Relaxed structures: Y5PAs4

Biaxial strain was applied to Y5PAs4 in the (001) plane. Positive strain is tensile. Indices refer to the conventional cell of the ordered crystal (Immm). On the cubic axes of the simpler crystal in which P and As aren't told apart, (001) is of the type {110}. The atoms and the rest of the lattice relaxed, so that the only stress is the imposed one.

Y5PAs4 (Immm), +0.8% biaxial strain in the (001) plane, relaxed in r2SCAN (VASP):
{"group": "Immm", "cell": {"a": 4.13, "b": 5.844, "c": 20.397}, "sites": [["As", "4j", 0, 0.5, 0.199], ["As", "4j", 0, 0.5, 0.4002], ["P", "2d", 0, 0.5, 0], ["Y", "2a", 0, 0, 0], ["Y", "4i", 0, 0, 0.2004], ["Y", "4i", 0, 0, 0.4026]]}

Y5PAs4 (Immm), +0.8% biaxial strain in the (001) plane, relaxed in PBEsol (GPAW):
{"group": "Immm", "cell": {"a": 4.072, "b": 5.763, "c": 20.124}, "sites": [["As", "4j", 0, 0.5, 0.1989], ["As", "4j", 0, 0.5, 0.4001], ["P", "2d", 0, 0.5, 0], ["Y", "2a", 0, 0, 0], ["Y", "4i", 0, 0, 0.2004], ["Y", "4i", 0, 0, 0.4028]]}

Y5PAs4 (Immm), +1.6% biaxial strain in the (001) plane, relaxed in r2SCAN (VASP):
{"group": "Immm", "cell": {"a": 4.163, "b": 5.89, "c": 20.307}, "sites": [["As", "4j", 0, 0.5, 0.199], ["As", "4j", 0, 0.5, 0.4002], ["P", "2d", 0, 0.5, 0], ["Y", "2a", 0, 0, 0], ["Y", "4i", 0, 0, 0.2004], ["Y", "4i", 0, 0, 0.4026]]}

Y5PAs4 (Immm), +1.6% biaxial strain in the (001) plane, relaxed in PBEsol (GPAW):
{"group": "Immm", "cell": {"a": 4.104, "b": 5.808, "c": 20.023}, "sites": [["As", "4j", 0, 0.5, 0.1989], ["As", "4j", 0, 0.5, 0.4001], ["P", "2d", 0, 0.5, 0], ["Y", "2a", 0, 0, 0], ["Y", "4i", 0, 0, 0.2005], ["Y", "4i", 0, 0, 0.4028]]}

Y5PAs4 (Immm), +2.4% biaxial strain in the (001) plane, relaxed in r2SCAN (VASP):
{"group": "Immm", "cell": {"a": 4.196, "b": 5.936, "c": 20.219}, "sites": [["As", "4j", 0, 0.5, 0.199], ["As", "4j", 0, 0.5, 0.4002], ["P", "2d", 0, 0.5, 0], ["Y", "2a", 0, 0, 0], ["Y", "4i", 0, 0, 0.2004], ["Y", "4i", 0, 0, 0.4025]]}

Y5PAs4 (Immm), +2.4% biaxial strain in the (001) plane, relaxed in PBEsol (GPAW):
{"group": "Immm", "cell": {"a": 4.136, "b": 5.854, "c": 19.925}, "sites": [["As", "4j", 0, 0.5, 0.1989], ["As", "4j", 0, 0.5, 0.4001], ["P", "2d", 0, 0.5, 0], ["Y", "2a", 0, 0, 0], ["Y", "4i", 0, 0, 0.2005], ["Y", "4i", 0, 0, 0.4028]]}

Y5PAs4 (Immm), +2.4% biaxial strain in the (001) plane, other dimensions held, relaxed in r2SCAN (VASP):
{"group": "Immm", "cell": {"a": 4.196, "b": 5.936, "c": 20.491}, "sites": [["As", "4j", 0, 0.5, 0.199], ["As", "4j", 0, 0.5, 0.4003], ["P", "2d", 0, 0.5, 0], ["Y", "2a", 0, 0, 0], ["Y", "4i", 0, 0, 0.2004], ["Y", "4i", 0, 0, 0.4026]]}

Y5PAs4 (Immm), +2.4% biaxial strain in the (001) plane, other dimensions held, relaxed in PBEsol (GPAW):
{"group": "Immm", "cell": {"a": 4.136, "b": 5.854, "c": 20.226}, "sites": [["As", "4j", 0, 0.5, 0.1989], ["As", "4j", 0, 0.5, 0.4002], ["P", "2d", 0, 0.5, 0], ["Y", "2a", 0, 0, 0], ["Y", "4i", 0, 0, 0.2004], ["Y", "4i", 0, 0, 0.4028]]}
